Relaxed structures: HgSe

In HgSe, a fraction x of the Se atoms was replaced by Te. Every composition used one cell of 8 atoms with 4 of these sites, and the atoms and the lattice relaxed.

Hg4TeSe3 (P-43m), relaxed in PBE (Quantum ESPRESSO):
{"group": "P-43m", "cell": {"a": 6.368}, "sites": [["Hg", "4e", 0.2422, 0.2422, 0.7578], ["Se", "3d", 0, 0, 0.5], ["Te", "1b", 0.5, 0.5, 0.5]]}
